Relaxed structures: TiO2

One point defect at a time was put into TiO2: O vacancy; Ti vacancy. The perfect cell has 24 atoms. Its lattice was held, and the atoms relaxed.

A neutral O vacancy in TiO2 (Fd-3m), 24-atom cell, relaxed in PBE (VASP):
{"group": "R-3m", "cell": {"a": 11.885, "c": 14.556}, "sites": [["O", "9e", 0, 0.5, 0], ["O", "18g", 0, 0.2491, 0.5], ["O", "18h", 0.0842, 0.1684, 0.1563], ["Ti", "6c", 0, 0, 0.1176], ["Ti", "18h", 0.0015, 0.5007, 0.8739]]}

A neutral Ti vacancy in TiO2 (Fd-3m), 24-atom cell, spin-polarized, relaxed in PBE (VASP):
{"group": "P-43m", "cell": {"a": 8.404}, "sites": [["O", "4e", 0.3756, 0.3756, 0.6244], ["O", "12i", 0.126, 0.126, 0.6223], ["Ti", "3d", 0, 0, 0.5], ["Ti", "4e", 0.2512, 0.2512, 0.7488]]}
